Relaxed structures: Ni5Te8

The amount of I in Ni5Te8 was varied, by putting it in place of one Te atom (3-fold site) in cells of 26 and 13 atoms. In each cell the atoms and the lattice relaxed.

Ni5Te8 (P-3m1), relaxed in PBE (VASP):
{"group": "P-3m1", "cell": {"a": 7.848, "c": 5.338}, "sites": [["Ni", "1a", 0, 0, 0], ["Ni", "1b", 0, 0, 0.5], ["Ni", "3e", 0, 0.5, 0], ["Te", "2d", "1/3", "2/3", 0.7566], ["Te", "6i", 0.1685, 0.3369, 0.2456]]}

Ni5Te8 (P-3m1), relaxed in LAK (VASP):
{"group": "P-3m1", "cell": {"a": 7.929, "c": 5.611}, "sites": [["Ni", "1a", 0, 0, 0], ["Ni", "1b", 0, 0, 0.5], ["Ni", "3e", 0, 0.5, 0], ["Te", "2d", "1/3", "2/3", 0.7749], ["Te", "6i", 0.1653, 0.3306, 0.2384]]}

I substituting for Te (3-fold site) in Ni5Te8 (P-3m1), 6.25% I, relaxed in PBE (VASP):
{"group": "P3m1", "cell": {"a": 7.852, "c": 10.805}, "sites": [["I", "1a", 0, 0, 0.1293], ["Ni", "1b", "1/3", "2/3", 0.2498], ["Ni", "1b", "1/3", "2/3", 0.504], ["Ni", "1b", "1/3", "2/3", 0.7512], ["Ni", "1b", "1/3", "2/3", 0.9992], ["Ni", "3d", 0.3337, 0.1668, 0.5006], ["Ni", "3d", 0.3378, 0.1689, 0.9957], ["Te", "1a", 0, 0, 0.6207], ["Te", "1c", "2/3", "1/3", 0.3815], ["Te", "1c", "2/3", "1/3", 0.8761], ["Te", "3d", 0.166, 0.332, 0.875], ["Te", "3d", 0.1678, 0.3356, 0.3817], ["Te", "3d", 0.5014, 0.0027, 0.1196], ["Te", "3d", 0.5022, 0.0045, 0.6235]]}

I substituting for Te (3-fold site) in Ni5Te8 (P-3m1), 12.5% I, relaxed in PBE (VASP) (doubtful):
{"group": "P3m1", "cell": {"a": 7.855, "c": 5.458}, "sites": [["I", "1b", "1/3", "2/3", 0.2566], ["Ni", "1a", 0, 0, 0.0074], ["Ni", "1a", 0, 0, 0.5017], ["Ni", "3d", 0.5027, 0.0053, 0.9923], ["Te", "1c", "2/3", "1/3", 0.7579], ["Te", "3d", 0.1641, 0.3282, 0.7589], ["Te", "3d", 0.3369, 0.1684, 0.2408]]}

I substituting for Te (3-fold site) in Ni5Te8 (P-3m1), 12.5% I, relaxed in LAK (VASP):
{"group": "P3m1", "cell": {"a": 7.917, "c": 5.762}, "sites": [["I", "1b", "1/3", "2/3", 0.7538], ["Ni", "1a", 0, 0, 0.5072], ["Ni", "1a", 0, 0, 0.9897], ["Ni", "3d", 0.5031, 0.0063, 0.0076], ["Te", "1c", "2/3", "1/3", 0.2232], ["Te", "3d", 0.1601, 0.3201, 0.2356], ["Te", "3d", 0.3336, 0.1668, 0.7655]]}
